Relaxed structures: SrCuInSe3

Films of SrCuInSe3 were cut with (001) or (010) faces. Each has the bulk's composition, and bare surfaces. Indices refer to the conventional cell of the ordered crystal (P21/m). The in-plane lattice was held at the bulk's, and all atoms relaxed.

The (001) surface of SrCuInSe3 (P21/m), 17.0 Å film, relaxed in HSE06:
24
Lattice="8.4436 0 0 0 4.0904 0 0 0 27.6591" pbc="T T F"
Se 3.459 1.023 6.283
Se 7.161 1.023 6.345
In 5.229 3.068 6.776
Sr 1.152 3.068 7.332
Cu 7.061 1.023 8.8
Se 5.58 3.068 9.401
Se 0.916 1.023 9.755
Cu 7.918 3.068 10.162
Sr 5.406 1.023 11.767
In 1.141 1.023 12.482
Se 3.068 3.068 12.484
Se 7.674 3.068 12.661
Se 5.178 1.023 14.998
Se 1.341 1.023 15.175
In 3.267 3.068 15.177
Sr 7.446 3.068 15.892
Cu 4.935 1.023 17.497
Se 3.492 3.068 17.904
Se 7.272 1.023 18.258
Cu 5.792 3.068 18.859
Sr 3.256 1.023 20.327
In 7.623 1.023 20.883
Se 5.692 3.068 21.314
Se 0.949 3.068 21.376

The (001) surface of SrCuInSe3 (P21/m), 17.0 Å film, relaxed in PBEsol:
24
Lattice="8.3821 0 0 0 4.0419 0 0 0 27.6591" pbc="T T F"
Se 3.315 1.01 6.342
Se 7.041 1.01 6.457
In 5.088 3.031 6.834
Sr 1.045 3.031 7.397
Cu 7.001 1.01 8.874
Se 5.517 3.031 9.45
Se 0.872 1.01 9.788
Cu 7.812 3.031 10.191
Sr 5.392 1.01 11.788
In 1.146 1.01 12.504
Se 3.071 3.031 12.466
Se 7.606 3.031 12.656
Se 5.152 1.01 15.003
Se 1.305 1.01 15.193
In 3.23 3.031 15.155
Sr 7.367 3.031 15.872
Cu 4.947 1.01 17.468
Se 3.505 3.031 17.871
Se 7.242 1.01 18.21
Cu 5.757 3.031 18.785
Sr 3.331 1.01 20.263
In 7.671 1.01 20.825
Se 5.718 3.031 21.202
Se 1.062 3.031 21.317

The (001) surface of SrCuInSe3 (P21/m), 17.0 Å film, relaxed in r2SCAN:
24
Lattice="8.4671 0 0 0 4.0792 0 0 0 27.6591" pbc="T T F"
Se 3.417 1.02 6.29
Se 7.155 1.02 6.384
In 5.202 3.059 6.769
Sr 1.124 3.059 7.33
Cu 7.113 1.02 8.822
Se 5.593 3.059 9.396
Se 0.901 1.02 9.758
Cu 7.9 3.059 10.137
Sr 5.421 1.02 11.77
In 1.146 1.02 12.489
Se 3.084 3.059 12.468
Se 7.691 3.059 12.634
Se 5.197 1.02 15.025
Se 1.337 1.02 15.192
In 3.275 3.059 15.17
Sr 7.467 3.059 15.889
Cu 4.988 1.02 17.522
Se 3.52 3.059 17.901
Se 7.295 1.02 18.263
Cu 5.774 3.059 18.838
Sr 3.297 1.02 20.329
In 7.686 1.02 20.89
Se 5.733 3.059 21.275
Se 1.004 3.059 21.369
